Relaxed structures: BaCaMn2O5

In BaCaMn2O5, a fraction x of the Mn atoms was replaced by Co. Every composition used one cell of 18 atoms with 4 of these sites, and the atoms and the lattice relaxed.

BaCaMn2O5 (P4/mmm), spin-polarized, not the ground state, relaxed in r2SCAN (VASP):
{"group": "P4/mmm", "cell": {"a": 3.877, "c": 7.543}, "sites": [["Ba", "1a", 0, 0, 0], ["Ca", "1b", 0, 0, 0.5], ["Mn", "2h", 0.5, 0.5, 0.2634], ["O", "1c", 0.5, 0.5, 0], ["O", "4i", 0, 0.5, 0.2985]]}

BaCaMn2O5 (P4/mmm), spin-polarized, not the ground state, relaxed in PBEsol (VASP):
{"group": "P4/mmm", "cell": {"a": 3.85, "c": 7.414}, "sites": [["Ba", "1a", 0, 0, 0], ["Ca", "1b", 0, 0, 0.5], ["Mn", "2h", 0.5, 0.5, 0.2639], ["O", "1c", 0.5, 0.5, 0], ["O", "4i", 0, 0.5, 0.2967]]}

BaCaMnCoO5 (I4/mmm), spin-polarized, relaxed in PBEsol (VASP) (doubtful):
{"group": "I4/mmm", "cell": {"a": 5.38, "c": 14.607}, "sites": [["Ba", "4c", 0, 0.5, 0], ["Ca", "4d", 0, 0.5, 0.25], ["Co", "4e", 0, 0, 0.1293], ["Mn", "4e", 0, 0, 0.369], ["O", "2a", 0, 0, 0], ["O", "2b", 0, 0, 0.5], ["O", "16m", 0.2487, 0.2487, 0.3532]]}

BaCaCo2O5 (P4/mmm), spin-polarized, relaxed in r2SCAN (VASP):
{"group": "P4/mmm", "cell": {"a": 3.838, "c": 7.521}, "sites": [["Ba", "1a", 0, 0, 0], ["Ca", "1b", 0, 0, 0.5], ["Co", "2h", 0.5, 0.5, 0.2586], ["O", "1c", 0.5, 0.5, 0], ["O", "4i", 0, 0.5, 0.2981]]}

BaCaCo2O5 (P4/mmm), spin-polarized, relaxed in PBEsol (VASP) (doubtful):
{"group": "P4/mmm", "cell": {"a": 3.766, "c": 7.356}, "sites": [["Ba", "1a", 0, 0, 0], ["Ca", "1b", 0, 0, 0.5], ["Co", "2h", 0.5, 0.5, 0.2595], ["O", "1c", 0.5, 0.5, 0], ["O", "4i", 0, 0.5, 0.2944]]}
